Relaxed structures: WMo2Co2

In WMo2Co2, a fraction x of the Co atoms was replaced by Ru. Every composition used one cell of 10 atoms with 4 of these sites, and the atoms and the lattice relaxed.

WMo2Co2 (I4mm), spin-polarized, relaxed in r2SCAN+rVV10 (our DFT code):
{"group": "I4mm", "cell": {"a": 3.11, "c": 14.062}, "sites": [["Co", "2a", 0, 0, 0.3934], ["Co", "2a", 0, 0, 0.8066], ["Mo", "2a", 0, 0, 0.212], ["Mo", "2a", 0, 0, 0.6006], ["W", "2a", 0, 0, 0.9874]]}

WMo2Co2 (I4mm), spin-polarized, relaxed in HSE06 (our DFT code):
{"group": "I4mm", "cell": {"a": 3.12, "c": 14.129}, "sites": [["Co", "2a", 0, 0, 0.3945], ["Co", "2a", 0, 0, 0.8061], ["Mo", "2a", 0, 0, 0.2092], ["Mo", "2a", 0, 0, 0.601], ["W", "2a", 0, 0, 0.9892]]}

W2Mo4Co3Ru (Amm2), spin-polarized, unstable to distortion according to a learned potential, relaxed in PBEsol (our DFT code) (doubtful):
{"group": "Amm2", "cell": {"a": 4.401, "b": 4.402, "c": 14.201}, "sites": [["Co", "2a", 0, 0, 0.3961], ["Co", "2a", 0, 0, 0.7971], ["Co", "2b", 0.5, 0, 0.2982], ["Mo", "2a", 0, 0, 0.2149], ["Mo", "2a", 0, 0, 0.6008], ["Mo", "2b", 0.5, 0, 0.1044], ["Mo", "2b", 0.5, 0, 0.7126], ["Ru", "2b", 0.5, 0, 0.897], ["W", "2a", 0, 0, 0.9892], ["W", "2b", 0.5, 0, 0.4897]]}

W2Mo4Co3Ru (Amm2), spin-polarized, unstable to distortion according to a learned potential, relaxed in r2SCAN+rVV10 (our DFT code):
{"group": "Amm2", "cell": {"a": 4.43, "b": 4.432, "c": 14.291}, "sites": [["Co", "2a", 0, 0, 0.3932], ["Co", "2a", 0, 0, 0.8007], ["Co", "2b", 0.5, 0, 0.3034], ["Mo", "2a", 0, 0, 0.2098], ["Mo", "2a", 0, 0, 0.6001], ["Mo", "2b", 0.5, 0, 0.1045], ["Mo", "2b", 0.5, 0, 0.7097], ["Ru", "2b", 0.5, 0, 0.897], ["W", "2a", 0, 0, 0.9908], ["W", "2b", 0.5, 0, 0.4908]]}

W2Mo4Co3Ru (Amm2), spin-polarized, unstable to distortion according to a learned potential, relaxed in HSE06 (our DFT code):
{"group": "Amm2", "cell": {"a": 4.434, "b": 4.439, "c": 14.466}, "sites": [["Co", "2a", 0, 0, 0.3963], ["Co", "2a", 0, 0, 0.8008], ["Co", "2b", 0.5, 0, 0.3037], ["Mo", "2a", 0, 0, 0.2035], ["Mo", "2a", 0, 0, 0.6007], ["Mo", "2b", 0.5, 0, 0.1048], ["Mo", "2b", 0.5, 0, 0.7078], ["Ru", "2b", 0.5, 0, 0.8995], ["W", "2a", 0, 0, 0.9912], ["W", "2b", 0.5, 0, 0.4916]]}

WMo2CoRu (Fmm2), relaxed in r2SCAN (our DFT code):
{"group": "Fmm2", "cell": {"a": 4.426, "b": 4.427, "c": 14.597}, "sites": [["Co", "4a", 0, 0, 0.7901], ["Mo", "4a", 0, 0, 0.2149], ["Mo", "4a", 0, 0, 0.6044], ["Ru", "4a", 0, 0, 0.3978], ["W", "4a", 0, 0, 0.9928]]}

WMo2CoRu (Fmm2), relaxed in PBEsol (our DFT code):
{"group": "Fmm2", "cell": {"a": 4.41, "b": 4.411, "c": 14.471}, "sites": [["Co", "4a", 0, 0, 0.7909], ["Mo", "4a", 0, 0, 0.2147], ["Mo", "4a", 0, 0, 0.6045], ["Ru", "4a", 0, 0, 0.3969], ["W", "4a", 0, 0, 0.9929]]}

WMo2CoRu (Fmm2), relaxed in SOGGA11 (VASP):
{"group": "Fmm2", "cell": {"a": 4.446, "b": 4.447, "c": 14.669}, "sites": [["Co", "4a", 0, 0, 0.7888], ["Mo", "4a", 0, 0, 0.2135], ["Mo", "4a", 0, 0, 0.6048], ["Ru", "4a", 0, 0, 0.3999], ["W", "4a", 0, 0, 0.9931]]}

WMo2CoRu (Fmm2), relaxed in r2SCAN+rVV10 (our DFT code):
{"group": "Fmm2", "cell": {"a": 4.416, "b": 4.416, "c": 14.551}, "sites": [["Co", "4a", 0, 0, 0.7905], ["Mo", "4a", 0, 0, 0.2148], ["Mo", "4a", 0, 0, 0.6043], ["Ru", "4a", 0, 0, 0.3975], ["W", "4a", 0, 0, 0.9928]]}

WMo2CoRu (started in Fmm2), relaxed in HSE06 (our DFT code):
{"group": "I4mm", "cell": {"a": 3.115, "c": 14.539}, "sites": [["Co", "2a", 0, 0, 0.7891], ["Mo", "2a", 0, 0, 0.2152], ["Mo", "2a", 0, 0, 0.6048], ["Ru", "2a", 0, 0, 0.3984], ["W", "2a", 0, 0, 0.9925]]}

W2Mo4CoRu3 (Amm2), spin-polarized, unstable to distortion according to a learned potential, relaxed in PBEsol (our DFT code):
{"group": "Amm2", "cell": {"a": 4.434, "b": 4.439, "c": 14.77}, "sites": [["Co", "2a", 0, 0, 0.7952], ["Mo", "2a", 0, 0, 0.2096], ["Mo", "2a", 0, 0, 0.6046], ["Mo", "2b", 0.5, 0, 0.1001], ["Mo", "2b", 0.5, 0, 0.7089], ["Ru", "2a", 0, 0, 0.4032], ["Ru", "2b", 0.5, 0, 0.2898], ["Ru", "2b", 0.5, 0, 0.9003], ["W", "2a", 0, 0, 0.9941], ["W", "2b", 0.5, 0, 0.4943]]}

W2Mo4CoRu3 (Amm2), spin-polarized, unstable to distortion according to a learned potential, relaxed in r2SCAN+rVV10 (our DFT code):
{"group": "Amm2", "cell": {"a": 4.41, "b": 4.411, "c": 15.18}, "sites": [["Co", "2a", 0, 0, 0.7995], ["Mo", "2a", 0, 0, 0.2058], ["Mo", "2a", 0, 0, 0.6042], ["Mo", "2b", 0.5, 0, 0.0992], ["Mo", "2b", 0.5, 0, 0.7054], ["Ru", "2a", 0, 0, 0.4047], ["Ru", "2b", 0.5, 0, 0.2888], ["Ru", "2b", 0.5, 0, 0.9013], ["W", "2a", 0, 0, 0.9961], ["W", "2b", 0.5, 0, 0.4948]]}

W2Mo4CoRu3 (Amm2), spin-polarized, unstable to distortion according to a learned potential, relaxed in HSE06 (our DFT code):
{"group": "Amm2", "cell": {"a": 4.402, "b": 4.398, "c": 15.278}, "sites": [["Co", "2a", 0, 0, 0.8007], ["Mo", "2a", 0, 0, 0.205], ["Mo", "2a", 0, 0, 0.6046], ["Mo", "2b", 0.5, 0, 0.0988], ["Mo", "2b", 0.5, 0, 0.7041], ["Ru", "2a", 0, 0, 0.4073], ["Ru", "2b", 0.5, 0, 0.2864], ["Ru", "2b", 0.5, 0, 0.9025], ["W", "2a", 0, 0, 0.9962], ["W", "2b", 0.5, 0, 0.4943]]}

WMo2Ru2 (Fmm2), relaxed in r2SCAN (our DFT code):
{"group": "Fmm2", "cell": {"a": 4.398, "b": 4.399, "c": 15.69}, "sites": [["Mo", "4a", 0, 0, 0.3996], ["Mo", "4a", 0, 0, 0.7967], ["Ru", "4a", 0, 0, 0.2111], ["Ru", "4a", 0, 0, 0.5904], ["W", "4a", 0, 0, 0.0022]]}

WMo2Ru2 (Fmm2), relaxed in PBEsol (our DFT code):
{"group": "Fmm2", "cell": {"a": 4.379, "b": 4.381, "c": 15.55}, "sites": [["Mo", "4a", 0, 0, 0.3994], ["Mo", "4a", 0, 0, 0.7966], ["Ru", "4a", 0, 0, 0.2105], ["Ru", "4a", 0, 0, 0.5913], ["W", "4a", 0, 0, 0.0022]]}

WMo2Ru2 (Fmm2), relaxed in SOGGA11 (VASP):
{"group": "Fmm2", "cell": {"a": 4.408, "b": 4.41, "c": 15.739}, "sites": [["Mo", "4a", 0, 0, 0.3992], ["Mo", "4a", 0, 0, 0.7965], ["Ru", "4a", 0, 0, 0.2136], ["Ru", "4a", 0, 0, 0.589], ["W", "4a", 0, 0, 0.0017]]}

WMo2Ru2 (started in Fmm2), relaxed in r2SCAN+rVV10 (our DFT code):
{"group": "I4mm", "cell": {"a": 3.103, "c": 15.625}, "sites": [["Mo", "2a", 0, 0, 0.2034], ["Mo", "2a", 0, 0, 0.6004], ["Ru", "2a", 0, 0, 0.4091], ["Ru", "2a", 0, 0, 0.7894], ["W", "2a", 0, 0, 0.9977]]}

WMo2Ru2 (Fmm2), relaxed in HSE06 (our DFT code):
{"group": "Fmm2", "cell": {"a": 4.385, "b": 4.386, "c": 15.594}, "sites": [["Mo", "4a", 0, 0, 0.2041], ["Mo", "4a", 0, 0, 0.6007], ["Ru", "4a", 0, 0, 0.4099], ["Ru", "4a", 0, 0, 0.7876], ["W", "4a", 0, 0, 0.9977]]}
